Tetragonal LuCo4P2 from first principles

This crystal was derived from LuNi4P2 (P42/mnm) by replacing Ni by Co.

Our DFT code relaxed the cell in PBEsol, with our DFT code's soft PAW datasets, plane waves to 420 eV, Gaussian smearing of 0.1 eV. That geometry also served for SCAN (VASP). A copy was also relaxed with the machine-learned potential SevenNet-l3i5.

Computing times, on virtual CPUs of a shared Intel Xeon (Granite Rapids) server
Method | k-points | One run
PBEsol (our DFT code) | 5×5×10 | 2.5 min on 1 CPU
SCAN (VASP) | 5×5×10 | not given
SevenNet-l3i5 | n/a | 1 s on 1 CPU
One run is the wall time to compute the 14-atom cell from scratch, at fixed geometry with those k-points, plus any analysis of its bands, orbitals and charges, which differs between methods.

The density of states is a broadened average over interpolated bands, and can be 20% or more from the value at the Fermi level itself. The properties listed below are for a state with no moment on Co. The formation energy's elemental references include orthorhombic P.

The crystal is tetragonal (P42/mnm). Its primitive cell in POSCAR format:
LuCo4P2
1.0
0 0 6.9097
-6.9097 0 0
0 -3.4713 0
P Co Lu
4 8 2
Direct
0.7249 0.7249 0.5
0.2751 0.2751 0.5
0.7751 0.2249 0
0.2249 0.7751 0
0.1632 0.5796 0.5
0.8368 0.4204 0.5
0.3368 0.0796 0
0.6632 0.9204 0
0.5796 0.1632 0.5
0.4204 0.8368 0.5
0.0796 0.3368 0
0.9204 0.6632 0
0.5 0.5 0
0 0 0.5

At 0 K, PBEsol finds no imaginary vibration at the zone centre.

Property | PBEsol | SevenNet-l3i5 | SCAN
Formation energy (eV/atom) | −0.855 | −0.801 | n/a
Volume per atom (Å³) | 11.84 | 12.38 | n/a
Bulk modulus (GPa) | 224 | 193 | n/a
Density of states within 0.4 eV of E_F (states/eV per atom) | 0.98 | n/a | 0.89
Shear modulus (GPa) | 112 | 70 | n/a
Debye temperature from elasticity (K) | 501 | 402 | n/a
Highest phonon at Γ (cm⁻¹) | 408 | 364 | n/a

It has no band gap in PBEsol, and the states at the Fermi level are mainly Co d.